Monoclinic In5Ga3Se5S3 from first principles

The starting structure is that of InSe (P6_3/mmc), with 3/8 of the Se replaced by S and 3/8 of the In replaced by Ga in one ordered arrangement.

We optimised the atoms and lattice with plane-wave r2SCAN+D3(BJ) in VASP, keeping the symmetry. We then ran the hybrid HSE06@PBE (GPAW) on the result.

Computing times, on virtual CPUs of a shared server
Method | k-points | One run
r2SCAN+D3(BJ) (VASP) | 4×6×2 | not given
r2SCAN+D3(BJ) (GPAW) | 4×6×2 | 8.6 min on 8 CPUs
r2SCAN+rVV10 (VASP) | 4×6×2 | not given
HSE06@PBE (GPAW) | 2×4×1 | 2.1 min on 4 CPUs
One run is the wall time to compute the 16-atom cell from scratch, at fixed geometry with those k-points, plus any analysis of its bands, orbitals and charges, which differs between methods.

The formation energy's elemental references include the S8 molecule.

The crystal is monoclinic, Pm (No. 6), with a = 6.710 Å, b = 3.849 Å, c = 16.418 Å, β = 90.1°. Its sites are S 1b (0.818, 1/2, 0.4010), 1a (0.687, 0, 0.6082), 1a (0.353, 0, 0.4086); Ga 1b (0.841, 1/2, 0.8206), 1b (0.837, 1/2, 0.6693), 1a (0.663, 0, 0.3420); Se 1b (0.143, 1/2, 0.5851), 1b (0.826, 1/2, 0.0969), 1b (0.145, 1/2, 0.9044), 1a (0.340, 0, 0.0914), 1a (0.686, 0, 0.8916); In 1b (0.171, 1/2, 0.3399), 1b (0.168, 1/2, 0.1711), 1a (0.328, 0, 0.8273), 1a (0.332, 0, 0.6608), 1a (0.664, 0, 0.1819).

Property | Method and value
Band gap (eV) | r2SCAN+D3(BJ) gives 1.09, HSE06@PBE gives 1.38
Formation energy (eV/atom) | r2SCAN+D3(BJ) gives −0.678
Volume per atom (Å³) | r2SCAN+D3(BJ) gives 26.50
Harmonic-mean electron mass (m_e) | r2SCAN+D3(BJ) gives 0.164

In r2SCAN+D3(BJ) the gap is direct; the valence edge is mainly Se p and S p. Local-orbital PBE+D3 in the program SIESTA disagrees on the band gap, giving 0.46 eV. LDA in the program GPAW disagrees on the band gap, giving 0.46 eV.

At 0 K, the machine-learned potential SevenNet-0+D3(BJ) finds no imaginary vibration in a supercell of 64 atoms.